Relaxed structures from a DFT study of interstitial Pd in WSe2 (P63/mmc)

They can include metastable forms and reference structures, such as a clean host or a free molecule. Learned potentials proposed many of the starting structures, and made any amorphous part.

A periodic cell (PdSe36W18, charge +2), relaxed in r2SCAN+rVV10:
55
Lattice="9.9001 0 0 4.95 8.5737 0 0 0 13.1509" pbc="T T T"
Pd 3.294 1.871 0.467
Se 1.525 0.843 1.731
Se 5.076 0.851 1.728
Se 8.251 0.917 1.721
Se 6.606 3.776 1.721
Se 9.903 3.777 1.719
Se 3.308 3.917 1.728
Se 4.953 6.631 1.719
Se 8.255 6.633 1.719
Se 11.559 6.636 1.713
W 3.292 1.863 3.308
W 6.615 1.874 3.39
W 9.87 1.873 3.391
W 4.965 4.736 3.389
W 8.248 4.726 3.375
W 11.53 4.742 3.385
W 6.589 7.556 3.391
W 9.905 7.559 3.386
W 13.197 7.579 3.38
Se 1.668 0.929 5.004
Se 4.926 0.929 5.003
Se 8.246 0.914 5.047
Se 3.298 3.756 5
Se 6.612 3.784 5.046
Se 9.897 3.785 5.044
Se 4.945 6.634 5.048
Se 8.255 6.631 5.043
Se 11.557 6.638 5.049
Se 3.301 1.904 8.129
Se 6.617 1.91 8.124
Se 9.884 1.907 8.123
Se 4.966 4.768 8.124
Se 11.535 4.768 8.123
Se 6.595 7.598 8.124
Se 9.902 7.597 8.122
Se 13.199 7.616 8.15
Se 8.252 4.76 8.156
W 1.617 0.935 9.759
W 4.992 0.93 9.759
W 8.254 0.964 9.798
W 6.6 3.811 9.8
W 9.911 3.808 9.799
W 3.302 3.861 9.763
W 4.961 6.665 9.797
W 8.254 6.684 9.799
W 11.546 6.666 9.796
Se 3.298 1.906 11.288
Se 6.592 1.898 11.453
Se 9.9 1.896 11.454
Se 4.941 4.765 11.455
Se 8.249 4.766 11.456
Se 11.551 4.767 11.457
Se 6.591 7.628 11.453
Se 9.901 7.626 11.455
Se 13.196 7.62 11.455

A periodic cell (PdSe36W18), relaxed in r2SCAN+rVV10:
55
Lattice="9.9001 0 0 4.95 8.5737 0 0 0 13.1509" pbc="T T T"
Pd 3.28 1.893 0.472
Se 1.496 0.868 1.704
Se 5.096 0.884 1.702
Se 8.248 0.96 1.721
Se 6.609 3.818 1.716
Se 9.9 3.815 1.713
Se 3.311 3.97 1.7
Se 4.952 6.665 1.72
Se 8.252 6.67 1.712
Se 11.553 6.67 1.717
W 3.293 1.899 3.298
W 6.62 1.921 3.395
W 9.868 1.917 3.395
W 4.972 4.771 3.393
W 8.253 4.766 3.378
W 11.53 4.774 3.386
W 6.594 7.587 3.393
W 9.901 7.595 3.387
W 13.196 7.618 3.383
Se 1.676 0.968 4.998
Se 4.923 0.969 4.996
Se 3.3 3.778 4.997
Se 8.248 0.949 5.058
Se 6.616 3.821 5.054
Se 9.898 3.819 5.051
Se 4.945 6.669 5.057
Se 8.255 6.667 5.051
Se 11.554 6.67 5.053
Se 3.3 1.905 8.117
Se 6.617 1.913 8.113
Se 9.881 1.91 8.112
Se 4.966 4.771 8.113
Se 8.251 4.763 8.148
Se 11.532 4.772 8.112
Se 6.595 7.6 8.111
Se 9.901 7.601 8.112
Se 13.198 7.619 8.145
W 1.617 0.933 9.749
W 4.99 0.932 9.752
W 8.253 0.964 9.794
W 6.598 3.809 9.793
W 9.913 3.807 9.793
W 3.302 3.858 9.753
W 4.962 6.665 9.794
W 8.253 6.683 9.793
W 11.543 6.665 9.791
Se 3.298 1.903 11.298
Se 6.59 1.897 11.452
Se 9.909 1.894 11.452
Se 4.941 4.757 11.452
Se 8.251 4.762 11.455
Se 11.556 4.759 11.453
Se 6.596 7.63 11.452
Se 9.901 7.627 11.453
Se 13.198 7.617 11.453

A periodic cell (PdSe36W18, charge +1, atomic moments summing to 0.9 μB), relaxed in r2SCAN+rVV10:
55
Lattice="9.9001 0 0 4.95 8.5737 0 0 0 13.1509" pbc="T T T"
Pd 3.291 1.867 0.468
Se 1.515 0.84 1.724
Se 5.083 0.85 1.721
Se 8.25 0.92 1.722
Se 6.606 3.778 1.721
Se 9.902 3.778 1.718
Se 3.308 3.924 1.72
Se 4.952 6.631 1.72
Se 8.253 6.633 1.717
Se 11.556 6.636 1.716
W 3.293 1.863 3.306
W 6.618 1.878 3.394
W 9.869 1.876 3.394
W 4.968 4.736 3.392
W 8.251 4.727 3.377
W 11.529 4.741 3.387
W 6.591 7.554 3.393
W 9.903 7.558 3.387
W 13.196 7.58 3.383
Se 1.671 0.929 5.004
Se 4.926 0.929 5.002
Se 3.299 3.75 5.001
Se 9.898 3.783 5.05
Se 8.255 6.63 5.048
Se 8.247 0.912 5.055
Se 6.614 3.784 5.05
Se 4.945 6.633 5.054
Se 11.556 6.636 5.053
Se 3.301 1.905 8.125
Se 6.617 1.912 8.12
Se 9.882 1.909 8.119
Se 4.966 4.771 8.121
Se 11.534 4.77 8.119
Se 6.594 7.599 8.119
Se 9.901 7.598 8.117
Se 13.199 7.618 8.148
Se 8.251 4.762 8.154
W 1.616 0.933 9.756
W 4.993 0.93 9.757
W 8.253 0.965 9.798
W 6.599 3.81 9.8
W 9.912 3.807 9.799
W 3.302 3.861 9.76
W 4.961 6.665 9.798
W 8.253 6.684 9.798
W 11.544 6.666 9.795
Se 3.298 1.904 11.291
Se 6.591 1.897 11.455
Se 9.904 1.895 11.456
Se 4.941 4.762 11.457
Se 8.25 4.764 11.458
Se 11.554 4.764 11.457
Se 6.594 7.63 11.455
Se 9.902 7.627 11.456
Se 13.196 7.619 11.456

A periodic cell (PdSe76W38, charge +1, atomic moments summing to 0.9 μB), relaxed in r2SCAN+rVV10:
115
Lattice="-11.5501 -8.5737 0 -13.2001 5.7158 0 -6.6001 0 -13.1509" pbc="T T T"
Pd -28.051 -0.958 -12.68
Se -16.641 -7.716 -11.45
Se -24.736 -4.799 -11.461
Se -21.45 -4.776 -11.462
Se -18.153 -4.772 -11.462
Se -23.073 -1.921 -11.459
Se -19.796 -1.916 -11.462
Se -16.512 -1.892 -11.461
Se -13.186 -1.893 -11.46
Se -9.902 -1.918 -11.461
Se -24.746 0.942 -11.458
Se -21.453 0.934 -11.462
Se -18.156 0.943 -11.463
Se -14.851 0.941 -11.462
Se -11.551 0.94 -11.465
Se -8.278 0.939 -11.462
Se -19.817 3.775 -11.463
Se -16.502 3.794 -11.461
Se -14.848 -4.611 -11.446
Se -26.26 -1.998 -11.447
W -14.85 -6.681 -9.864
W -18.188 -6.67 -9.79
W -26.392 -3.862 -9.788
W -23.097 -3.828 -9.797
W -19.797 -3.823 -9.8
W -16.528 -3.795 -9.788
W -13.172 -3.794 -9.785
W -24.713 -0.956 -9.785
W -21.442 -0.968 -9.794
W -18.153 -0.956 -9.796
W -14.849 -0.96 -9.798
W -11.547 -0.956 -9.794
W -8.255 -0.967 -9.798
W -23.101 1.891 -9.797
W -19.808 1.887 -9.796
W -16.504 1.895 -9.801
W -13.196 1.885 -9.796
W -9.91 1.891 -9.796
W -18.163 4.712 -9.788
Se -16.488 -7.626 -8.175
Se -14.851 -4.791 -8.172
Se -26.415 -1.912 -8.173
Se -21.448 -4.776 -8.137
Se -18.159 -4.771 -8.125
Se -11.541 -4.77 -8.122
Se -23.086 -1.926 -8.126
Se -19.796 -1.919 -8.133
Se -16.501 -1.902 -8.128
Se -13.196 -1.901 -8.125
Se -9.899 -1.918 -8.135
Se -21.452 0.937 -8.133
Se -18.152 0.944 -8.135
Se -14.854 0.942 -8.136
Se -11.55 0.942 -8.128
Se -8.265 0.936 -8.128
Se -19.814 3.789 -8.127
Se -16.503 3.787 -8.124
Se -13.191 3.786 -8.127
Se -11.591 -6.638 -4.989
Se -23.114 -3.827 -4.988
Se -19.789 -3.826 -4.987
Se -9.928 -3.759 -4.986
Se -21.45 -0.93 -5.002
Se -18.112 -0.922 -4.987
Se -19.773 1.957 -4.987
Se -18.147 -6.658 -4.938
Se -14.863 -6.645 -4.937
Se -16.493 -3.793 -4.942
Se -13.213 -3.781 -4.94
Se -14.839 -0.93 -4.937
Se -11.558 -0.923 -4.936
Se -8.251 -0.922 -4.939
Se -4.944 -0.92 -4.938
Se -16.488 1.932 -4.94
Se -13.205 1.915 -4.937
Se -9.903 1.913 -4.938
Se -14.859 4.782 -4.943
W -8.25 -4.687 -3.363
W -23.148 -1.91 -3.365
W -19.755 -1.91 -3.364
W -13.205 -7.595 -3.288
W -21.452 -4.736 -3.303
W -18.153 -4.747 -3.288
W -14.851 -4.744 -3.273
W -11.548 -4.744 -3.304
W -16.496 -1.88 -3.287
W -13.198 -1.882 -3.269
W -9.906 -1.882 -3.286
W -6.594 -1.882 -3.287
W -18.155 0.972 -3.303
W -14.851 0.97 -3.27
W -11.555 0.975 -3.269
W -8.248 0.976 -3.272
W -4.951 0.975 -3.268
W -16.502 3.834 -3.275
W -13.2 3.827 -3.288
Se -21.452 -0.931 -1.845
Se -11.536 -6.656 -1.65
Se -14.846 -6.648 -1.608
Se -23.102 -3.771 -1.65
Se -19.802 -3.771 -1.649
Se -16.507 -3.786 -1.619
Se -13.188 -3.798 -1.618
Se -9.886 -3.8 -1.649
Se -6.615 -3.799 -1.648
Se -18.167 -0.939 -1.649
Se -14.855 -0.936 -1.607
Se -11.546 -0.932 -1.607
Se -8.251 -0.937 -1.618
Se -4.954 -0.935 -1.609
Se -16.515 1.92 -1.619
Se -13.205 1.932 -1.608
Se -9.901 1.943 -1.619
Se -6.603 1.933 -1.608
Se -14.846 4.787 -1.62

A periodic cell (PdSe76W38), relaxed in r2SCAN+rVV10:
115
Lattice="-11.5501 -8.5737 0 -13.2001 5.7158 0 -6.6001 0 -13.1509" pbc="T T T"
Pd -28.057 -0.953 -12.671
Se -16.653 -7.71 -11.458
Se -18.155 -4.759 -11.453
Se -14.849 -4.589 -11.457
Se -26.251 -1.992 -11.456
Se -19.798 -1.903 -11.45
Se -24.745 0.956 -11.451
Se -18.153 0.954 -11.45
Se -11.55 0.953 -11.452
Se -16.502 3.804 -11.451
Se -24.742 -4.784 -11.447
Se -21.452 -4.762 -11.449
Se -23.08 -1.904 -11.447
Se -16.511 -1.888 -11.448
Se -13.185 -1.887 -11.448
Se -9.898 -1.904 -11.449
Se -21.45 0.95 -11.45
Se -14.85 0.95 -11.449
Se -8.272 0.956 -11.448
Se -19.81 3.791 -11.448
W -14.85 -6.669 -9.86
W -18.184 -6.652 -9.774
W -26.396 -3.848 -9.773
W -23.1 -3.812 -9.784
W -19.799 -3.808 -9.787
W -16.529 -3.788 -9.774
W -13.17 -3.786 -9.773
W -21.443 -0.954 -9.782
W -14.847 -0.951 -9.785
W -8.25 -0.952 -9.785
W -24.716 -0.938 -9.772
W -18.151 -0.946 -9.783
W -11.546 -0.944 -9.781
W -23.098 1.906 -9.786
W -19.804 1.9 -9.782
W -16.501 1.905 -9.786
W -13.195 1.898 -9.782
W -9.908 1.905 -9.782
W -18.155 4.726 -9.772
Se -16.479 -7.608 -8.165
Se -14.85 -4.788 -8.165
Se -26.423 -1.894 -8.166
Se -21.449 -4.761 -8.124
Se -18.158 -4.756 -8.109
Se -11.54 -4.756 -8.11
Se -23.089 -1.91 -8.113
Se -19.797 -1.906 -8.121
Se -16.5 -1.894 -8.115
Se -13.195 -1.893 -8.112
Se -9.897 -1.904 -8.124
Se -21.451 0.952 -8.121
Se -18.15 0.954 -8.121
Se -14.852 0.951 -8.123
Se -11.55 0.954 -8.115
Se -8.261 0.951 -8.114
Se -19.809 3.804 -8.113
Se -16.501 3.798 -8.108
Se -13.193 3.801 -8.113
Se -18.145 -6.679 -4.953
Se -14.86 -6.667 -4.952
Se -11.587 -6.661 -5.003
Se -23.11 -3.847 -5.001
Se -19.79 -3.846 -5
Se -16.493 -3.815 -4.957
Se -13.211 -3.803 -4.957
Se -9.925 -3.783 -5.001
Se -21.449 -0.953 -5.016
Se -14.84 -0.951 -4.952
Se -18.114 -0.945 -5
Se -11.556 -0.945 -4.952
Se -8.249 -0.945 -4.956
Se -4.944 -0.944 -4.954
Se -19.774 1.932 -5.001
Se -16.488 1.909 -4.955
Se -13.204 1.895 -4.952
Se -9.901 1.892 -4.955
Se -14.856 4.76 -4.958
W -8.249 -4.716 -3.378
W -23.141 -1.929 -3.378
W -19.759 -1.929 -3.376
W -13.204 -7.618 -3.302
W -21.45 -4.759 -3.318
W -18.151 -4.769 -3.302
W -14.85 -4.766 -3.288
W -11.547 -4.766 -3.32
W -16.496 -1.903 -3.301
W -13.198 -1.905 -3.285
W -9.904 -1.905 -3.301
W -6.595 -1.905 -3.302
W -18.154 0.95 -3.318
W -14.85 0.949 -3.285
W -11.552 0.953 -3.285
W -8.248 0.953 -3.288
W -4.95 0.952 -3.283
W -16.501 3.811 -3.29
W -13.199 3.806 -3.302
Se -21.451 -0.952 -1.837
Se -11.532 -6.676 -1.665
Se -23.097 -3.791 -1.664
Se -19.802 -3.792 -1.663
Se -9.885 -3.823 -1.664
Se -6.615 -3.823 -1.663
Se -18.167 -0.96 -1.662
Se -14.844 -6.67 -1.623
Se -16.504 -3.809 -1.633
Se -13.186 -3.82 -1.633
Se -14.853 -0.957 -1.622
Se -11.544 -0.954 -1.622
Se -8.249 -0.958 -1.632
Se -4.952 -0.957 -1.624
Se -16.513 1.899 -1.633
Se -13.201 1.911 -1.623
Se -9.899 1.921 -1.632
Se -6.601 1.91 -1.623
Se -14.845 4.766 -1.633

A periodic cell (PdSe36W18), relaxed in r2SCAN+rVV10:
55
Lattice="9.9001 0 0 4.95 8.5737 0 0 0 13.1509" pbc="T T T"
Se 1.664 0.94 1.706
Se 4.968 0.936 1.695
Se 8.275 0.939 1.704
Se 3.312 3.803 1.694
Se 6.624 3.803 1.692
Se 9.919 3.781 1.726
Se 4.97 6.666 1.703
Se 8.257 6.666 1.725
Se 11.574 6.662 1.723
W 3.314 1.89 3.359
W 6.616 1.889 3.356
W 9.913 1.87 3.386
W 8.259 4.744 3.375
W 11.568 4.743 3.377
W 4.964 4.75 3.355
W 6.598 7.613 3.385
W 9.912 7.611 3.377
W 13.224 7.611 3.38
Se 1.679 0.946 5.039
Se 4.97 0.949 5.021
Se 8.261 0.94 5.035
Se 3.327 3.797 5.021
Se 6.61 3.795 5.019
Se 9.917 3.792 5.031
Se 4.965 6.651 5.033
Se 8.264 6.657 5.031
Se 11.571 6.657 5.03
Se 3.296 1.879 8.111
Se 6.616 1.885 8.116
Se 9.906 1.877 8.131
Se 4.961 4.748 8.118
Se 8.256 4.742 8.121
Se 11.562 4.742 8.121
Se 6.599 7.602 8.131
Se 9.909 7.606 8.121
Se 13.215 7.604 8.133
W 1.662 0.935 9.793
W 8.26 0.936 9.795
W 4.963 0.957 9.764
W 3.328 3.785 9.765
W 6.602 3.788 9.771
W 9.913 3.789 9.775
W 4.962 6.649 9.796
W 8.258 6.656 9.775
W 11.567 6.656 9.777
Se 3.312 1.886 11.444
Se 6.601 1.887 11.447
Se 4.956 4.733 11.447
Se 8.25 4.738 11.431
Se 11.57 4.731 11.427
Se 9.905 7.621 11.425
Se 9.908 1.89 11.456
Se 6.613 7.596 11.458
Se 13.202 7.596 11.459
Pd 9.927 5.703 13.144

A periodic cell (PdSe36W18, charge +2), relaxed in HSE06:
55
Lattice="9.9001 0 0 4.95 8.5737 0 0 0 13.1509" pbc="T T T"
Pd 3.296 1.872 0.47
Se 1.528 0.845 1.741
Se 5.074 0.851 1.739
Se 8.251 0.917 1.73
Se 6.605 3.776 1.73
Se 9.903 3.776 1.729
Se 3.307 3.916 1.739
Se 4.952 6.632 1.728
Se 8.254 6.633 1.729
Se 11.559 6.637 1.722
W 3.291 1.861 3.294
W 6.614 1.871 3.386
W 9.87 1.87 3.385
W 4.963 4.736 3.384
W 8.247 4.725 3.371
W 11.53 4.742 3.38
W 6.587 7.557 3.385
W 9.905 7.559 3.381
W 13.196 7.579 3.377
Se 1.669 0.929 4.99
Se 4.925 0.929 4.989
Se 8.247 0.913 5.034
Se 3.298 3.754 4.985
Se 6.611 3.784 5.032
Se 9.897 3.785 5.029
Se 4.945 6.634 5.035
Se 8.254 6.63 5.03
Se 11.557 6.638 5.036
Se 3.301 1.904 8.142
Se 6.617 1.911 8.139
Se 9.884 1.907 8.138
Se 4.966 4.769 8.139
Se 11.534 4.768 8.137
Se 6.595 7.599 8.137
Se 9.902 7.597 8.135
Se 8.252 4.761 8.168
Se 13.199 7.616 8.162
W 1.621 0.937 9.766
W 4.991 0.932 9.765
W 8.255 0.965 9.801
W 6.601 3.812 9.805
W 9.911 3.808 9.803
W 3.303 3.859 9.769
W 4.962 6.666 9.8
W 8.254 6.685 9.802
W 11.546 6.667 9.799
Se 3.299 1.906 11.289
Se 6.593 1.897 11.445
Se 9.9 1.896 11.446
Se 4.941 4.765 11.447
Se 8.249 4.766 11.447
Se 11.551 4.767 11.447
Se 6.591 7.628 11.444
Se 9.902 7.626 11.446
Se 13.196 7.62 11.444

A periodic cell (PdSe36W18, charge +1, net moment 1 μB), relaxed in HSE06:
55
Lattice="9.9001 0 0 4.95 8.5737 0 0 0 13.1509" pbc="T T T"
Pd 3.292 1.868 0.469
Se 1.519 0.842 1.737
Se 5.08 0.851 1.734
Se 8.25 0.92 1.732
Se 6.606 3.778 1.731
Se 9.902 3.778 1.729
Se 3.307 3.921 1.735
Se 4.952 6.632 1.73
Se 8.253 6.634 1.728
Se 11.556 6.636 1.726
W 3.292 1.861 3.296
W 6.616 1.875 3.39
W 9.869 1.873 3.391
W 4.965 4.736 3.389
W 8.249 4.726 3.374
W 11.53 4.741 3.385
W 6.589 7.554 3.389
W 9.903 7.559 3.385
W 13.196 7.58 3.381
Se 1.672 0.929 4.992
Se 4.925 0.929 4.99
Se 8.247 0.912 5.041
Se 3.299 3.748 4.989
Se 6.613 3.784 5.037
Se 9.897 3.784 5.035
Se 4.945 6.633 5.041
Se 8.255 6.629 5.035
Se 11.556 6.636 5.04
Se 3.301 1.905 8.138
Se 6.618 1.913 8.133
Se 9.882 1.909 8.133
Se 4.966 4.771 8.133
Se 11.533 4.771 8.132
Se 6.595 7.6 8.132
Se 9.901 7.599 8.13
Se 8.251 4.763 8.164
Se 13.198 7.618 8.16
W 1.619 0.935 9.76
W 4.992 0.932 9.76
W 8.254 0.965 9.8
W 6.6 3.811 9.801
W 9.913 3.808 9.8
W 3.303 3.86 9.763
W 4.963 6.666 9.799
W 8.254 6.685 9.799
W 11.544 6.666 9.797
Se 3.299 1.904 11.289
Se 6.592 1.897 11.444
Se 9.904 1.895 11.445
Se 4.941 4.762 11.446
Se 8.25 4.764 11.446
Se 11.554 4.763 11.447
Se 6.593 7.629 11.444
Se 9.902 7.627 11.445
Se 13.196 7.618 11.444

A periodic cell (PdSe36W18), relaxed in HSE06:
55
Lattice="9.9001 0 0 4.95 8.5737 0 0 0 13.1509" pbc="T T T"
Pd 3.282 1.892 0.474
Se 1.498 0.869 1.717
Se 5.094 0.884 1.716
Se 8.248 0.96 1.734
Se 6.609 3.817 1.731
Se 9.9 3.815 1.728
Se 3.31 3.967 1.714
Se 4.952 6.665 1.733
Se 8.252 6.67 1.727
Se 11.553 6.67 1.731
W 3.291 1.898 3.291
W 6.618 1.919 3.396
W 9.868 1.915 3.395
W 4.969 4.77 3.394
W 8.252 4.765 3.378
W 11.53 4.772 3.387
W 6.592 7.588 3.394
W 9.9 7.596 3.387
W 13.195 7.617 3.383
Se 8.248 0.949 5.046
Se 1.678 0.969 4.987
Se 4.92 0.971 4.986
Se 3.301 3.775 4.986
Se 6.617 3.822 5.042
Se 9.897 3.819 5.039
Se 4.945 6.669 5.044
Se 8.255 6.666 5.038
Se 11.554 6.67 5.04
Se 3.3 1.905 8.127
Se 6.617 1.913 8.126
Se 9.881 1.909 8.125
Se 4.966 4.772 8.126
Se 11.532 4.772 8.124
Se 6.595 7.601 8.124
Se 9.9 7.601 8.124
Se 8.251 4.763 8.157
Se 13.198 7.618 8.154
W 1.622 0.936 9.75
W 4.989 0.935 9.752
W 8.254 0.965 9.793
W 6.599 3.81 9.793
W 9.914 3.807 9.792
W 3.303 3.855 9.753
W 4.963 6.666 9.793
W 8.254 6.684 9.792
W 11.543 6.665 9.79
Se 3.298 1.904 11.297
Se 6.59 1.897 11.438
Se 9.909 1.893 11.438
Se 4.94 4.757 11.438
Se 8.251 4.762 11.44
Se 11.557 4.758 11.439
Se 6.596 7.632 11.439
Se 9.901 7.628 11.439
Se 13.197 7.617 11.438

A periodic cell (PdSe36W18, charge +2), relaxed in DD-RSH-CAM:
55
Lattice="9.9001 0 0 4.95 8.5737 0 0 0 13.1509" pbc="T T T"
Pd 3.296 1.872 0.466
Se 1.527 0.844 1.739
Se 5.075 0.851 1.738
Se 8.251 0.917 1.728
Se 6.606 3.776 1.728
Se 9.904 3.777 1.727
Se 3.308 3.917 1.738
Se 4.953 6.632 1.725
Se 8.255 6.633 1.726
Se 11.559 6.637 1.72
W 3.291 1.861 3.296
W 6.614 1.872 3.388
W 9.87 1.87 3.388
W 4.963 4.736 3.386
W 8.247 4.725 3.373
W 11.53 4.742 3.382
W 6.587 7.556 3.387
W 9.905 7.559 3.383
W 13.195 7.578 3.379
Se 1.67 0.93 4.995
Se 4.924 0.93 4.994
Se 8.247 0.914 5.04
Se 3.298 3.754 4.989
Se 6.612 3.784 5.038
Se 9.897 3.786 5.035
Se 4.945 6.635 5.04
Se 8.255 6.631 5.036
Se 11.557 6.639 5.042
Se 3.301 1.903 8.135
Se 6.618 1.91 8.133
Se 9.883 1.907 8.132
Se 4.966 4.769 8.133
Se 11.534 4.768 8.132
Se 6.595 7.598 8.132
Se 9.902 7.596 8.129
Se 8.252 4.76 8.163
Se 13.199 7.616 8.157
W 1.621 0.937 9.763
W 4.992 0.932 9.762
W 8.255 0.965 9.8
W 6.601 3.812 9.804
W 9.911 3.808 9.802
W 3.303 3.86 9.766
W 4.962 6.666 9.799
W 8.254 6.685 9.801
W 11.547 6.667 9.798
Se 3.299 1.906 11.286
Se 6.592 1.897 11.447
Se 9.9 1.895 11.448
Se 4.94 4.765 11.449
Se 8.249 4.766 11.45
Se 11.551 4.767 11.45
Se 6.59 7.628 11.446
Se 9.901 7.626 11.448
Se 13.195 7.62 11.448

A periodic cell (PdSe36W18, charge +1, net moment 1 μB), relaxed in DD-RSH-CAM:
55
Lattice="9.9001 0 0 4.95 8.5737 0 0 0 13.1509" pbc="T T T"
Pd 3.293 1.868 0.464
Se 1.518 0.842 1.736
Se 5.081 0.851 1.734
Se 8.25 0.92 1.729
Se 6.606 3.779 1.729
Se 9.902 3.778 1.727
Se 3.308 3.921 1.734
Se 4.952 6.632 1.727
Se 8.254 6.634 1.726
Se 11.557 6.636 1.723
W 3.292 1.861 3.298
W 6.616 1.875 3.392
W 9.869 1.873 3.392
W 4.965 4.736 3.391
W 8.249 4.726 3.376
W 11.53 4.741 3.386
W 6.589 7.554 3.391
W 9.903 7.558 3.386
W 13.195 7.58 3.382
Se 1.672 0.929 4.997
Se 4.925 0.93 4.995
Se 8.248 0.912 5.046
Se 3.299 3.749 4.994
Se 6.614 3.784 5.043
Se 9.897 3.784 5.041
Se 4.945 6.633 5.046
Se 8.255 6.629 5.041
Se 11.556 6.636 5.045
Se 3.3 1.905 8.131
Se 6.618 1.913 8.128
Se 9.881 1.909 8.128
Se 4.967 4.771 8.128
Se 11.532 4.771 8.127
Se 6.594 7.599 8.127
Se 9.901 7.598 8.125
Se 8.251 4.762 8.16
Se 13.198 7.617 8.155
W 1.619 0.935 9.758
W 4.993 0.932 9.758
W 8.254 0.965 9.799
W 6.6 3.811 9.801
W 9.913 3.808 9.8
W 3.303 3.86 9.761
W 4.962 6.666 9.799
W 8.254 6.685 9.799
W 11.544 6.666 9.796
Se 3.299 1.904 11.285
Se 6.591 1.897 11.447
Se 9.904 1.894 11.448
Se 4.94 4.762 11.449
Se 8.25 4.764 11.449
Se 11.554 4.763 11.449
Se 6.593 7.629 11.447
Se 9.902 7.626 11.448
Se 13.196 7.618 11.447

A periodic cell (PdSe36W18), relaxed in DD-RSH-CAM:
55
Lattice="9.9001 0 0 4.95 8.5737 0 0 0 13.1509" pbc="T T T"
Pd 3.282 1.892 0.47
Se 1.498 0.869 1.717
Se 5.094 0.885 1.716
Se 8.248 0.96 1.731
Se 6.609 3.818 1.729
Se 9.901 3.815 1.726
Se 3.311 3.967 1.714
Se 4.952 6.666 1.73
Se 8.253 6.67 1.725
Se 11.553 6.67 1.728
W 3.291 1.898 3.293
W 6.618 1.918 3.397
W 9.868 1.915 3.397
W 4.969 4.771 3.395
W 8.252 4.765 3.38
W 11.53 4.773 3.388
W 6.591 7.588 3.395
W 9.901 7.596 3.388
W 13.195 7.617 3.385
Se 1.678 0.969 4.992
Se 4.921 0.971 4.991
Se 3.301 3.776 4.991
Se 6.617 3.822 5.047
Se 9.898 3.819 5.044
Se 4.945 6.669 5.05
Se 8.255 6.666 5.043
Se 11.555 6.67 5.046
Se 8.248 0.949 5.051
Se 3.3 1.905 8.12
Se 6.617 1.913 8.12
Se 9.88 1.909 8.12
Se 4.967 4.772 8.12
Se 11.531 4.772 8.119
Se 6.594 7.6 8.119
Se 9.9 7.6 8.118
Se 13.198 7.618 8.149
Se 8.251 4.763 8.152
W 1.622 0.936 9.748
W 4.989 0.934 9.75
W 8.254 0.965 9.792
W 6.599 3.81 9.792
W 9.914 3.807 9.791
W 3.303 3.856 9.75
W 4.963 6.666 9.792
W 8.254 6.684 9.791
W 11.543 6.665 9.79
Se 3.298 1.904 11.293
Se 6.589 1.896 11.441
Se 9.909 1.893 11.441
Se 4.94 4.757 11.441
Se 8.251 4.762 11.443
Se 11.557 4.758 11.441
Se 6.596 7.632 11.441
Se 9.901 7.628 11.441
Se 13.197 7.617 11.441
